NaMnSb2 (P4/nmm)

This crystal was built from SrMnSb2 (P4/nmm) by replacing Sr by Na.

Our DFT code relaxed the cell in r2SCAN, with our DFT code's soft PAW datasets, plane waves to 500 eV, Gaussian smearing of 0.1 eV. That geometry also served for the hybrid HSE06 (our DFT code). A copy was also relaxed with PBEsol (VASP) and the machine-learned potential PET-OMat-S.

Computing times, on virtual CPUs of a shared AMD EPYC server
Method | k-points | One run
r2SCAN (our DFT code) | 8×8×3 | 2.4 min on 1 CPU
r2SCAN (VASP) | 8×8×3 | not given
PBEsol (VASP) | 8×8×3 | not given
LAK (VASP) | 8×8×3 | not given
HSE06 (our DFT code) | 8×8×3 | 2.5 min on 12 CPUs
HSE06 (VASP) | 5×5×2 | not given
PET-OMat-S | n/a | under 1 s on 1 CPU
PBEsol+DMFT (w2dynamics) | 8×8×4 | not given
One run is the wall time to compute the 8-atom cell from scratch, at fixed geometry with those k-points, plus any analysis of its bands, orbitals and charges, which differs between methods. DMFT's k-points and times are for primitive cells, which can have fewer atoms, and one run covers its bands and all the iterations of its loop.

A machine-learned potential finds that this structure, once disturbed, distorts and gains at least 32 meV per atom. r2SCAN tends to overstate a metal's moments. The formation energy's elemental references include antiferromagnetic fcc Mn. HSE06 tends to make a metal's bands too wide and its moments too large, so a GGA is often nearer to measurement. The density of states is a broadened average over interpolated bands, and can be 20% or more from the value at the Fermi level itself. Bulk NaMnSb2 was computed with one antiparallel order, which can lower its symmetry. At its relaxed geometry under PBEsol, the parallel order ends about 185 meV per magnetic atom higher, and no other order was tried. That test may not hold for r2SCAN, which finds much larger moments.

The crystal is tetragonal (P4/nmm). Its primitive cell in POSCAR format:
NaMnSb2
1.0
-4.2383 0 0
0 -4.2383 0
0 0 11.9543
Mn Na Sb
2 2 4
Direct
0 0 0
0.5 0.5 0
0.5 0 0.2642
0 0.5 0.7358
0 0 0.5
0.5 0.5 0.5
0.5 0 0.8547
0 0.5 0.1453

Method | Formation energy (eV/atom) | Volume per atom (Å³) | Density of states at E_F (states/eV per atom)
r2SCAN | −0.278 | 26.84 | 0.51
HSE06 | n/a | n/a | 0.40
PBEsol | −0.046 | 24.67 | 0.64
PET-OMat-S | −0.028 | 25.88 | n/a

It has no band gap in r2SCAN, and the states at the Fermi level are mainly Sb p and Mn d. It has none in HSE06 either. Dynamical mean-field theory (PBEsol+DMFT in w2dynamics; U = 6 eV and J = 0.76 eV on Mn d; a static U of 2 eV on Sb p) describes the paramagnet at 600 K. Such results depend on U and J, and some true Mott insulators stay metals. The paramagnet is a bad metal, in which d electrons of Mn scatter too strongly to form quasiparticles, so it has no mass enhancement. It has unscreened d moments of up to 4.5 μB.

At 0 K, PET-OMat-S finds it unstable, with imaginary vibration at the zone centre (down to 94i cm⁻¹).